Crystal record: SrLi2Te2 (I4/mmm)

SrLi2Te2 was built from SrAg2Te2 (I4/mmm) by replacing Ag by Li.

r2SCAN: meta-GGA DFT (VASP), gave the structure
HSE06: hybrid DFT (VASP), at the r2SCAN geometry
PBEsol: plane-wave DFT (VASP), relaxed for itself

Computing times, on virtual CPUs of a shared Intel Xeon server
Method | k-points | One run
r2SCAN (VASP) | 7×7×7 | not given
r2SCAN (GPAW) | 7×7×7 | 2.8 min on 8 CPUs
PBEsol (VASP) | 7×7×7 | not given
revTPSS (VASP) | 7×7×7 | not given
HSE06 (VASP) | 4×4×4 | not given
HSE03 (VASP) | 4×4×4 | not given
One run is the wall time to compute the 5-atom cell from scratch, at fixed geometry with those k-points, plus any analysis of its bands, orbitals and charges, which differs between methods.

Spin-orbit coupling is left out of the properties listed below, though the crystal holds Te. For the thermal conductivity, force constants were fitted to randomly displaced supercells, with k-meshes of their own, for the phonons' Boltzmann equation with three-phonon, four-phonon and isotope scattering. The crystal is perfect, ordered and at its 0 K volume, and conduction and scattering by electrons are left out. With PBEsol, half of about 90 measured crystals came within a fifth and nine in ten within a factor of 1.7, not counting the softest and most anharmonic, for which no value is given. Heat that tunnels between modes is added, by Wigner's formula. Where vibrations are sensitive to thermal motion, as here, PBEsol has typically come out a sixth too low.

The crystal is tetragonal (I4/mmm). Its primitive cell in POSCAR format:
SrLi2Te2
1.0
-4.2987 0 0
0 4.2987 0
2.1494 -2.1494 -7.2843
Sr Li Te
1 2 2
Direct
0 0 0
0.75 0.25 0.5
0.25 0.75 0.5
0.6305 0.6305 0.261
0.3695 0.3695 0.739

At 0 K, PBEsol finds no imaginary vibration at the zone centre.

Band gap (eV): r2SCAN gives 2.19, HSE06 gives 2.43, PBEsol gives 1.59
Formation energy (eV/atom): r2SCAN gives −1.443, PBEsol gives −1.231
Volume per atom (Å³): r2SCAN gives 26.92, PBEsol gives 25.90
Mean lattice thermal conductivity at 300 K (W/(m K)): PBEsol gives 1.41

In r2SCAN the gap is nearly direct; the valence edge is mainly Te p.